Relaxed structures: MgZn3SeTe3

In MgZn3SeTe3, every Mg atom was replaced by Be or Cd. Each began in the structure of MgZn3SeTe3, and the atoms and the lattice relaxed within its symmetry.

MgZn3SeTe3 (Pmm2), relaxed in r2SCAN:
{"group": "Pmm2", "cell": {"a": 4.311, "b": 8.574, "c": 6.09}, "sites": [["Mg", "1d", 0.5, 0.5, 0.0353], ["Se", "1b", 0, 0.5, 0.2687], ["Te", "1a", 0, 0, 0.2415], ["Te", "2h", 0.5, 0.2512, 0.7417], ["Zn", "1c", 0.5, 0, 0.9881], ["Zn", "2g", 0, 0.256, 0.4915]]}

MgZn3SeTe3 (Pmm2), relaxed in r2SCAN+rVV10:
{"group": "Pmm2", "cell": {"a": 4.291, "b": 8.531, "c": 6.061}, "sites": [["Mg", "1d", 0.5, 0.5, 0.0357], ["Se", "1b", 0, 0.5, 0.269], ["Te", "1a", 0, 0, 0.2413], ["Te", "2h", 0.5, 0.2513, 0.7416], ["Zn", "1c", 0.5, 0, 0.988], ["Zn", "2g", 0, 0.2558, 0.4913]]}

BeZn3SeTe3 (Pmm2), relaxed in PBEsol:
{"group": "Pmm2", "cell": {"a": 4.121, "b": 8.307, "c": 5.814}, "sites": [["Be", "1d", 0.5, 0.5, 0.0215], ["Se", "1b", 0, 0.5, 0.2188], ["Te", "1a", 0, 0, 0.2627], ["Te", "2h", 0.5, 0.2702, 0.763], ["Zn", "1c", 0.5, 0, 0.9923], ["Zn", "2g", 0, 0.273, 0.4894]]}

BeZn3SeTe3 (Pmm2), relaxed in r2SCAN+rVV10:
{"group": "Pmm2", "cell": {"a": 4.133, "b": 8.336, "c": 5.83}, "sites": [["Be", "1d", 0.5, 0.5, 0.0211], ["Se", "1b", 0, 0.5, 0.2203], ["Te", "1a", 0, 0, 0.2625], ["Te", "2h", 0.5, 0.2697, 0.7626], ["Zn", "1c", 0.5, 0, 0.9922], ["Zn", "2g", 0, 0.2727, 0.4893]]}

CdZn3SeTe3 (Pmm2), relaxed in r2SCAN:
{"group": "Pmm2", "cell": {"a": 4.331, "b": 8.62, "c": 6.128}, "sites": [["Cd", "1d", 0.5, 0.5, 0.0267], ["Se", "1b", 0, 0.5, 0.2797], ["Te", "1a", 0, 0, 0.2412], ["Te", "2h", 0.5, 0.246, 0.7387], ["Zn", "1c", 0.5, 0, 0.9915], ["Zn", "2g", 0, 0.2548, 0.4917]]}

CdZn3SeTe3 (Pmm2), relaxed in r2SCAN+rVV10:
{"group": "Pmm2", "cell": {"a": 4.308, "b": 8.573, "c": 6.095}, "sites": [["Cd", "1d", 0.5, 0.5, 0.027], ["Se", "1b", 0, 0.5, 0.2799], ["Te", "1a", 0, 0, 0.2411], ["Te", "2h", 0.5, 0.2461, 0.7387], ["Zn", "1c", 0.5, 0, 0.9915], ["Zn", "2g", 0, 0.2546, 0.4916]]}

CdZn3SeTe3 (Pmm2), held on the lattice of MgZn3SeTe3, relaxed in r2SCAN:
{"group": "Pmm2", "cell": {"a": 4.311, "b": 8.575, "c": 6.09}, "sites": [["Cd", "1d", 0.5, 0.5, 0.027], ["Se", "1b", 0, 0.5, 0.2799], ["Te", "1a", 0, 0, 0.2411], ["Te", "2h", 0.5, 0.246, 0.7386], ["Zn", "1c", 0.5, 0, 0.9916], ["Zn", "2g", 0, 0.2546, 0.4917]]}

CdZn3SeTe3 (Pmm2), held on the lattice of MgZn3SeTe3, relaxed in PBEsol:
{"group": "Pmm2", "cell": {"a": 4.285, "b": 8.513, "c": 6.053}, "sites": [["Cd", "1d", 0.5, 0.5, 0.0266], ["Se", "1b", 0, 0.5, 0.2788], ["Te", "1a", 0, 0, 0.2415], ["Te", "2h", 0.5, 0.2461, 0.7387], ["Zn", "1c", 0.5, 0, 0.9921], ["Zn", "2g", 0, 0.2547, 0.4918]]}

CdZn3SeTe3 (Pmm2), held on the lattice of MgZn3SeTe3, relaxed in r2SCAN+rVV10:
{"group": "Pmm2", "cell": {"a": 4.291, "b": 8.531, "c": 6.061}, "sites": [["Cd", "1d", 0.5, 0.5, 0.0273], ["Se", "1b", 0, 0.5, 0.28], ["Te", "1a", 0, 0, 0.2409], ["Te", "2h", 0.5, 0.2461, 0.7385], ["Zn", "1c", 0.5, 0, 0.9915], ["Zn", "2g", 0, 0.2545, 0.4916]]}
